CsFe3F10 (Pma2)

The starting structure is that of CsSc3F10 (Pmma), with Sc replaced by Fe.

VASP relaxed the atoms and the lattice in PBE+U, with PBE PAW potentials (F, Fe_pv, Cs_sv), a 520 eV cutoff, Gaussian smearing of 0.05 eV, U = 5.3 eV on Fe d and 3×3×3 k-points along the computed cell's own vectors. r2SCAN was run once at that geometry, with no U, from the same starting spins. The spins are collinear and spin–orbit coupling is left out, so no moment has an orbital part. An atom's moment is the part within a sphere round it, so the atoms' moments needn't add up to the cell's. In a test, such moments on V to Ni lay typically 0.2 to 0.4 μB from measured ordered moments. In a test, a search of spin orders like the one below ended with antiparallel spins for three in four known antiferromagnets, and with parallel ones for seven in eight ferromagnets.

Computing times, on virtual CPUs of a shared Intel Xeon server
Method | k-points | Work | Runs | Total CPU time
PBE+U (VASP) | 3×3×3 | 1 cell of 28 atoms, relaxed | 6 | 2.8 h
r2SCAN (VASP) | 3×3×3 | 1 cell of 28 atoms, fixed geometry | 1 | 61 min
A total includes any relaxation, mostly from another method's geometry, and further runs for band edges, spin states, other properties or references, whose cells and meshes can differ.

The relaxed crystal lies within 0.1 Å of the higher symmetry Pmma. In a test of crystals so near a higher symmetry, about one in twenty had stopped over 1 meV per atom short of its minimum. The PBE+U formation energy is against the pure elements, each relaxed by the same method but with no U on Fe. It includes the fitted corrections of Wang et al. (2021) that the Materials Project uses: −0.462 eV for each F and −2.256 eV for each Fe. In a test on known compounds, such values lay typically 0.05 eV per atom from measured enthalpies, and over 0.18 in one case of ten. It doesn't show whether the crystal is stable against other compounds.

The crystal is orthorhombic (Pma2). Its 28-atom cell in POSCAR format:
CsFe3F10
1.0
7.863 0 0
0 7.3555 0
0 0 6.7881
F Fe Cs
20 6 2
Direct
0.4898 0.5 0.8323
0.9898 0.5 0.1677
0.5102 0.5 0.1677
0.0102 0.5 0.8323
0.5 0.9995 0
0 0.9995 0
0.01 0.1923 0.6987
0.5103 0.8067 0.3027
0.99 0.1923 0.3013
0.4897 0.8067 0.6973
0.75 0.2714 0.9843
0.25 0.7282 0.016
0.25 0.2714 0.0157
0.75 0.7282 0.984
0.75 0.0012 0.5177
0.25 0.0012 0.4823
0.49 0.1923 0.6987
0.9897 0.8067 0.3027
0.51 0.1923 0.3013
0.0103 0.8067 0.6973
0.5 0.0006 0.5
0 0.0006 0.5
0.5 0.7326 0
0 0.2672 0
0.5 0.2672 0
0 0.7326 0
0.75 0.5012 0.5098
0.25 0.5012 0.4902

Spin moments in μB, in the same order of atoms:
PBE+U: 0.00 0.00 0.00 0.00 0.00 0.00 −0.03 0.12 −0.03 0.12 0.00 0.00 0.00 0.00 0.00 0.00 0.03 −0.12 0.03 −0.12 4.42 −4.42 4.43 4.41 −4.41 −4.43 0.00 0.00
r2SCAN: 0.00 0.00 0.00 0.00 0.00 0.00 −0.04 0.15 −0.04 0.15 0.00 0.00 0.00 0.00 0.00 0.00 0.04 −0.15 0.04 −0.15 4.26 −4.26 4.27 4.24 −4.24 −4.27 0.00 0.00

Property | Method and value
Net spin moment of the 28-atom cell | PBE+U gives 0.00 μB, r2SCAN gives 0.00 μB
Formation energy | PBE+U gives −2.704 eV/atom
Volume | PBE+U gives 14.02 Å³ per atom

In PBE+U the state given has antiparallel spins that cancel, and a gap at the computed k-points. Its spins started with sizes of 5 μB on Fe. The crystal was first relaxed from a start with parallel spins, and two other patterns of signs were then tried at that geometry. The lower lay 82 meV per atom of Fe below the first state, so it was relaxed in its turn and is the one given. The first had parallel spins, with a net moment of 30.00 μB for this cell. An order that wasn't tried may lie lower. The relaxation kept the symmetry of the atoms and their starting spins. Any distortions of under 0.02 Å were then averaged out. The crystal started in the space group Pmma and ended in Pma2. That change may belong to this one state at 0 K, and need not be seen in a sample.